Al4BSb5 (Imm2)

The starting structure is that of GaAl4Sb5 (Imm2), with Ga replaced by B.

PBEsol: plane-wave DFT (VASP), gave the structure
HSE06@PBE: hybrid DFT (GPAW), at the PBEsol geometry
PET-MAD-S 1.6+D3(BJ): machine-learned potential, relaxed for itself

Computing times, on virtual CPUs of a shared server
Method | k-points | One run
PBEsol (VASP) | 6×6×6 | not given
HSE06@PBE (GPAW) | 3×3×3 | 8.6 min on 4 CPUs
HSE06 (VASP) | 3×3×3 | not given
PET-MAD-S 1.6+D3(BJ) | n/a | under 1 s on 1 CPU
One run is the wall time to compute the 10-atom cell from scratch, at fixed geometry with those k-points, plus any analysis of its bands, orbitals and charges, which differs between methods.

Spin-orbit coupling is left out of the properties listed below, though the crystal holds Sb. The hardness isn't simulated, but is estimated as 0.151 times the shear modulus, by Teter's empirical rule. In tests on known covalent crystals, that was typically within 20% of the measured hardness, and at times 50% off. It leaves out the hardening of real samples by alloying, dopants and other defects.

The crystal is orthorhombic (Imm2). Its primitive cell in fractional coordinates:
a, b, c = 4.204, 6.007, 11.227 Å; α, β, γ = 74.48°, 100.79°, 90°
B 0 0.0108 0
Al 0.4072 0.597 0.8143
Al 0.8061 0.1894 0.6122
Al 0.1939 0.8016 0.3878
Al 0.5928 0.4114 0.1857
Sb 0.5 0.8063 0
Sb 0.9126 0.3223 0.8252
Sb 0.2998 0.932 0.5997
Sb 0.7002 0.5317 0.4003
Sb 0.0874 0.1475 0.1748

Property | PBEsol | HSE06@PBE | PET-MAD-S 1.6+D3(BJ)
Band gap (eV) | 0.37 | 1.05 | n/a
Formation energy (eV/atom) | 0.065 | n/a | −0.035
Volume per atom (Å³) | 26.80 | n/a | 26.55
Bulk modulus (GPa) | 59 | n/a | 60
Vickers hardness estimate (GPa) | 5.0 | n/a | 5.3

In PBEsol the gap is direct; the valence edge is mainly Sb p.

At 0 K, PBEsol finds no imaginary vibration at the zone centre. In PBEsol it is unstable against its elements.